Relaxed structures: GaS

A second layer was laid on a sheet of GaS, in different stackings. The atoms and the in-plane lattice relaxed, and the threefold axis kept the layers from sliding.

A sheet of GaS, relaxed in PBE+D3(BJ) (GPAW):
4
Lattice="3.6055 0 0 -1.8028 3.1225 0 0 0 17.6269" pbc="T T F"
S 0 2.082 6.478
Ga 1.803 1.041 7.584
Ga 1.803 1.041 10.043
S 0 2.082 11.149

A sheet of GaS, two layers, parallel, S over Ga, relaxed in PBE+D3(BJ) (GPAW):
8
Lattice="3.6057 0 0 -1.8029 3.1226 0 0 0 25.2825" pbc="T T F"
S 0 0 6.445
Ga 0 2.082 7.55
Ga 0 2.082 10.008
S 0 0 11.11
S 0 2.082 14.173
Ga 1.803 1.041 15.274
Ga 1.803 1.041 17.732
S 0 2.082 18.838

A sheet of GaS, two layers, parallel, S over S, relaxed in PBE+D3(BJ) (GPAW):
8
Lattice="3.6026 0 0 -1.8013 3.1199 0 0 0 25.9825" pbc="T T F"
S 0 0 6.48
Ga 0 2.08 7.588
Ga 0 2.08 10.046
S 0 0 11.152
S 0 0 14.831
Ga 0 2.08 15.937
Ga 0 2.08 18.395
S 0 0 19.502

A sheet of GaS, two layers, turned 180°, S over Ga, relaxed in PBE+D3(BJ) (GPAW):
8
Lattice="3.6051 0 0 -1.8025 3.1221 0 0 0 25.2825" pbc="T T F"
S 0 0 6.426
Ga 0 2.081 7.532
Ga 0 2.081 9.99
S 0 0 11.092
S 0 2.081 14.19
Ga 0 0 15.293
Ga 0 0 17.751
S 0 2.081 18.857

A sheet of GaS, two layers, turned 180°, S over a hollow, relaxed in PBE+D3(BJ) (GPAW):
8
Lattice="3.6064 0 0 -1.8032 3.1232 0 0 0 25.2825" pbc="T T F"
S 0 0 6.455
Ga 0 2.082 7.56
Ga 0 2.082 10.018
S 0 0 11.119
S 1.803 1.041 14.163
Ga 0 2.082 15.264
Ga 0 2.082 17.723
S 1.803 1.041 18.828
